Relaxed structures: Fe2CoNi2

Films of Fe2CoNi2 with (110) faces were cut to different thicknesses. Each has the bulk's composition, and bare surfaces. Indices refer to the conventional cell of the ordered crystal (I4/mmm). The in-plane lattice was held at the bulk's, and all atoms relaxed.

The (110) surface of Fe2CoNi2 (I4/mmm), 3.5 Å film, spin-polarized, relaxed in PBEsol:
10
Lattice="8.9416 0 0 -0.6798 3.4197 0 0 0 14.7434" pbc="T T F"
Co 0 0 6.467
Fe 6.961 1.384 6.502
Fe 1.3 2.036 6.502
Ni 3.415 0.679 6.597
Ni 4.847 2.741 6.597
Ni 5.187 1.031 8.146
Ni 3.075 2.389 8.146
Fe 1.64 0.326 8.241
Fe 6.622 3.094 8.241
Co -0.34 1.71 8.276

The (110) surface of Fe2CoNi2 (I4/mmm), 5.2 Å film, spin-polarized, relaxed in PBEsol:
15
Lattice="8.9416 0 0 -0.6798 3.4197 0 0 0 16.4867" pbc="T T F"
Co 0 0 6.45
Fe 6.909 1.373 6.504
Fe 1.353 2.046 6.504
Ni 3.426 0.681 6.578
Ni 4.836 2.739 6.578
Fe 1.69 0.336 8.243
Ni 5.17 1.028 8.243
Co -0.34 1.71 8.243
Ni 3.092 2.392 8.243
Fe 6.572 3.084 8.243
Ni 3.426 0.681 9.909
Ni 4.836 2.739 9.909
Co 0 0 10.037
Fe 6.909 1.373 9.983
Fe 1.353 2.046 9.983

The (110) surface of Fe2CoNi2 (I4/mmm), 7.0 Å film, spin-polarized, relaxed in PBEsol:
20
Lattice="8.9416 0 0 -0.6798 3.4197 0 0 0 18.2301" pbc="T T F"
Co 0 0 6.458
Fe 6.906 1.373 6.509
Fe 1.356 2.047 6.509
Ni 3.441 0.684 6.586
Ni 4.821 2.736 6.586
Fe 1.699 0.338 8.247
Ni 5.175 1.029 8.238
Co -0.34 1.71 8.232
Ni 3.087 2.391 8.238
Fe 6.563 3.082 8.247
Co 0 0 9.998
Ni 3.427 0.681 9.992
Fe 6.903 1.372 9.983
Fe 1.359 2.048 9.983
Ni 4.835 2.739 9.992
Ni 5.161 1.026 11.644
Ni 3.101 2.394 11.644
Fe 1.696 0.337 11.721
Fe 6.566 3.083 11.721
Co -0.34 1.71 11.772
